Trigonal Ca2LaP2 from first principles

This crystal was built from Ca2LaN2 (R-3m) by replacing N by P.

We optimised the atoms and lattice with plane-wave r2SCAN+D3(BJ) in our DFT code, keeping the symmetry. We then ran the hybrid HSE12 (our DFT code) on the result. For comparison we relaxed it with the hybrid HSE06+D3(BJ) (our DFT code) and rVV10 (our DFT code).

Computing times, on virtual CPUs of a shared Intel Xeon server
Method | k-points | One run
r2SCAN+D3(BJ) (our DFT code) | 11×11×11 | 4 min on 1 CPU
rVV10 (our DFT code) | 11×11×11 | 3.5 min on 1 CPU
TM (VASP) | 11×11×11 | not given
r2SCAN+rVV10 (our DFT code) | 11×11×11 | 3.8 min on 1 CPU
HSE12 (our DFT code) | 9×9×9 | 2.2 min on 8 CPUs
HSE06+D3(BJ) (our DFT code) | 9×9×9 | 93 s on 8 CPUs
One run is the wall time to compute the 5-atom cell from scratch, at fixed geometry with those k-points, plus any analysis of its bands, orbitals and charges, which differs between methods.

The formation energy's elemental references include orthorhombic P. HSE06+D3(BJ) (our DFT code): In tests on layered crystals, this functional made a layer's own lattice about 1% too small, and put the layers about 3% too close. HSE06+D3(BJ) tends to make a metal's bands too wide and its moments too large, so a GGA is often nearer to measurement. HSE12 tends to make a metal's bands too wide and its moments too large, so a GGA is often nearer to measurement. HSE12 is a refit of the screened hybrid HSE06, with more exact exchange. The density of states is a broadened average over interpolated bands, and can be 20% or more from the value at the Fermi level itself.

The crystal is trigonal, R-3m (No. 166, hexagonal axes), with a = 4.234 Å, c = 30.954 Å. Its sites are P 6c (0, 0, 0.3904); Ca 6c (0, 0, 0.2303); La 3a (0, 0, 0).

Property | r2SCAN+D3(BJ) | HSE06+D3(BJ) | rVV10 | HSE12
Formation energy (eV/atom) | −1.323 | −1.262 | −1.157 | n/a
Volume per atom (Å³) | 32.04 | 30.60 | 32.36 | n/a
Bulk modulus (GPa) | n/a | n/a | 29 | n/a
Density of states at E_F (states/eV per atom) | 0.27 | 0.22 | 0.35 | 0.19
Shear modulus (GPa) | n/a | n/a | 11 | n/a
Highest phonon at Γ (cm⁻¹) | 295 | 307 | 277 | n/a

It has no band gap in r2SCAN+D3(BJ). It has none in HSE12 or HSE06+D3(BJ) either.

At 0 K, r2SCAN+D3(BJ) finds no imaginary vibration at the zone centre.